Relaxed structures: ScAlN2

Hydrostatic pressure was applied to ScAlN2. The atoms and the lattice relaxed at each pressure.

ScAlN2 (R3m), relaxed in r2SCAN (VASP):
{"group": "R3m", "cell": {"a": 3.259, "c": 16.254}, "sites": [["Al", "3a", 0, 0, 0.5013], ["N", "3a", 0, 0, 0.1316], ["N", "3a", 0, 0, 0.6174], ["Sc", "3a", 0, 0, 0.9997]]}

ScAlN2 (R3m), at 4 GPa, relaxed in r2SCAN (VASP):
{"group": "R3m", "cell": {"a": 3.232, "c": 16.151}, "sites": [["Al", "3a", 0, 0, 0.5012], ["N", "3a", 0, 0, 0.1316], ["N", "3a", 0, 0, 0.6172], ["Sc", "3a", 0, 0, 0]]}

ScAlN2 (R3m), at 4 GPa, relaxed in PBEsol (GPAW):
{"group": "R3m", "cell": {"a": 3.226, "c": 16.079}, "sites": [["Al", "3a", 0, 0, 0.5009], ["N", "3a", 0, 0, 0.1309], ["N", "3a", 0, 0, 0.6182], ["Sc", "3a", 0, 0, 0]]}

ScAlN2 (R3m), at 4 GPa, relaxed in LDA (Quantum ESPRESSO):
{"group": "R3m", "cell": {"a": 3.197, "c": 15.963}, "sites": [["Al", "3a", 0, 0, 0.4992], ["N", "3a", 0, 0, 0.3821], ["N", "3a", 0, 0, 0.8689], ["Sc", "3a", 0, 0, 0.9998]]}

ScAlN2 (R3m), at 8 GPa, relaxed in r2SCAN (VASP):
{"group": "R3m", "cell": {"a": 3.208, "c": 16.058}, "sites": [["Al", "3a", 0, 0, 0.4989], ["N", "3a", 0, 0, 0.3829], ["N", "3a", 0, 0, 0.8683], ["Sc", "3a", 0, 0, 0.9998]]}

ScAlN2 (R3m), at 8 GPa, relaxed in PBEsol (GPAW):
{"group": "R3m", "cell": {"a": 3.201, "c": 15.982}, "sites": [["Al", "3a", 0, 0, 0.4992], ["N", "3a", 0, 0, 0.3819], ["N", "3a", 0, 0, 0.8691], ["Sc", "3a", 0, 0, 0.9998]]}

ScAlN2 (R3m), at 8 GPa, relaxed in LDA (Quantum ESPRESSO):
{"group": "R3m", "cell": {"a": 3.174, "c": 15.872}, "sites": [["Al", "3a", 0, 0, 0.4992], ["N", "3a", 0, 0, 0.3822], ["N", "3a", 0, 0, 0.8689], ["Sc", "3a", 0, 0, 0.9997]]}

ScAlN2 (R3m), at 16 GPa, relaxed in r2SCAN (VASP):
{"group": "R3m", "cell": {"a": 3.165, "c": 15.894}, "sites": [["Al", "3a", 0, 0, 0.4991], ["N", "3a", 0, 0, 0.3832], ["N", "3a", 0, 0, 0.8682], ["Sc", "3a", 0, 0, 0.9994]]}

ScAlN2 (R3m), at 16 GPa, relaxed in PBEsol (GPAW):
{"group": "R3m", "cell": {"a": 3.158, "c": 15.813}, "sites": [["Al", "3a", 0, 0, 0.4993], ["N", "3a", 0, 0, 0.3822], ["N", "3a", 0, 0, 0.869], ["Sc", "3a", 0, 0, 0.9995]]}

ScAlN2 (R3m), at 16 GPa, relaxed in LDA (Quantum ESPRESSO):
{"group": "R3m", "cell": {"a": 3.132, "c": 15.714}, "sites": [["Al", "3a", 0, 0, 0.5006], ["N", "3a", 0, 0, 0.1312], ["N", "3a", 0, 0, 0.6175], ["Sc", "3a", 0, 0, 0.0007]]}
